Relaxed structures: CsLaIn2Br6

One point defect at a time was put into CsLaIn2Br6: La-on-In antisite (site 1 of 2); Cs vacancy; Li interstitial. The perfect cell has 40 atoms. Its lattice was held, and the atoms relaxed.

A neutral La-on-In antisite (site 1 of 2) in CsLaIn2Br6 (R3), 40-atom cell, relaxed in PBEsol:
{"group": "R3", "cell": {"a": 16.357, "c": 21.224}, "sites": [["Br", "9b", 0.0034, 0.8476, 0.4603], ["Br", "9b", 0.0049, 0.8451, 0.7847], ["Br", "9b", 0.0083, 0.3248, 0.7788], ["Br", "9b", 0.0147, 0.1526, 0.6227], ["Br", "9b", 0.016, 0.7067, 0.9344], ["Br", "9b", 0.0234, 0.218, 0.9409], ["Br", "9b", 0.1753, 0.692, 0.768], ["Br", "9b", 0.1811, 0.0516, 0.2662], ["Cs", "3a", 0, 0, 0.9862], ["Cs", "9b", 0.0234, 0.5137, 0.0032], ["In", "3a", 0, 0, 0.1858], ["In", "9b", 0.0075, 0.4977, 0.2036], ["In", "9b", 0.1649, 0.8283, 0.0471], ["La", "3a", 0, 0, 0.5361], ["La", "3a", 0, 0, 0.7052], ["La", "9b", 0.0027, 0.5028, 0.5119]]}

A neutral Cs vacancy in CsLaIn2Br6 (R3), 40-atom cell, relaxed in PBEsol:
{"group": "R3", "cell": {"a": 16.357, "c": 21.224}, "sites": [["Br", "9b", 0.0058, 0.8516, 0.1211], ["Br", "9b", 0.0112, 0.8059, 0.7741], ["Br", "9b", 0.0145, 0.6961, 0.9361], ["Br", "9b", 0.0219, 0.8598, 0.4503], ["Br", "9b", 0.0223, 0.341, 0.781], ["Br", "9b", 0.0294, 0.1482, 0.6129], ["Br", "9b", 0.0361, 0.2337, 0.9397], ["Br", "9b", 0.1651, 0.0507, 0.2745], ["Cs", "9b", 0.0075, 0.4893, 0.997], ["In", "3a", 0, 0, 0.1951], ["In", "3a", 0, 0, 0.7186], ["In", "9b", 0, 0.51, 0.7123], ["In", "9b", 0.1651, 0.336, 0.5354], ["La", "3a", 0, 0, 0.5208], ["La", "9b", 0.1661, 0.8193, 0.8478]]}

A neutral Cs vacancy in CsLaIn2Br6 (R3), 40-atom cell, relaxed in r2SCAN:
{"group": "R3", "cell": {"a": 16.761, "c": 21.186}, "sites": [["Br", "9b", 0.0031, 0.8548, 0.1092], ["Br", "9b", 0.0057, 0.7889, 0.7719], ["Br", "9b", 0.0155, 0.6764, 0.9315], ["Br", "9b", 0.0297, 0.1452, 0.6229], ["Br", "9b", 0.0341, 0.3525, 0.7815], ["Br", "9b", 0.0379, 0.874, 0.4552], ["Br", "9b", 0.0546, 0.2385, 0.9399], ["Br", "9b", 0.1581, 0.0507, 0.2682], ["Cs", "9b", 0.0121, 0.476, 0.9977], ["In", "3a", 0, 0, 0.1867], ["In", "3a", 0, 0, 0.7271], ["In", "9b", 0.1515, 0.8176, 0.0479], ["In", "9b", 0.1601, 0.8259, 0.5426], ["La", "3a", 0, 0, 0.5286], ["La", "9b", 0.1634, 0.8099, 0.8444]]}

A neutral Li interstitial in CsLaIn2Br6 (R3), 40-atom cell, relaxed in PBEsol:
{"group": "R3", "cell": {"a": 16.357, "c": 21.224}, "sites": [["Br", "9b", 0.0068, 0.3472, 0.8011], ["Br", "9b", 0.0222, 0.6862, 0.9371], ["Br", "9b", 0.0251, 0.2382, 0.9564], ["Br", "9b", 0.0294, 0.8653, 0.8099], ["Br", "9b", 0.0493, 0.896, 0.4277], ["Br", "9b", 0.0615, 0.1572, 0.608], ["Br", "9b", 0.1547, 0.0411, 0.2727], ["Br", "9b", 0.1773, 0.7034, 0.7628], ["Cs", "3a", 0, 0, 0.9483], ["Cs", "9b", 0.1281, 0.3418, 0.3238], ["In", "3a", 0, 0, 0.1659], ["In", "3a", 0, 0, 0.7185], ["In", "9b", 0.1471, 0.8028, 0.054], ["In", "9b", 0.1674, 0.8255, 0.5326], ["La", "3a", 0, 0, 0.5173], ["La", "9b", 0.1692, 0.3454, 0.8588], ["Li", "3a", 0, 0, 0.3466]]}

A neutral Li interstitial in CsLaIn2Br6 (R3), 40-atom cell, relaxed in r2SCAN:
{"group": "R3", "cell": {"a": 16.761, "c": 21.186}, "sites": [["Br", "9b", 0.0039, 0.3444, 0.311], ["Br", "9b", 0.0294, 0.6764, 0.4352], ["Br", "9b", 0.0337, 0.8681, 0.3118], ["Br", "9b", 0.0491, 0.2473, 0.4678], ["Br", "9b", 0.0631, 0.9108, 0.924], ["Br", "9b", 0.0668, 0.156, 0.1073], ["Br", "9b", 0.1463, 0.0333, 0.7613], ["Br", "9b", 0.1769, 0.7171, 0.251], ["Cs", "3a", 0, 0, 0.4533], ["Cs", "9b", 0.1149, 0.3422, 0.8214], ["In", "3a", 0, 0, 0.221], ["In", "3a", 0, 0, 0.6571], ["In", "9b", 0.1288, 0.7852, 0.5621], ["In", "9b", 0.1592, 0.8187, 0.0362], ["La", "3a", 0, 0, 0.0149], ["La", "9b", 0.1705, 0.3467, 0.3585], ["Li", "3a", 0, 0, 0.8413]]}
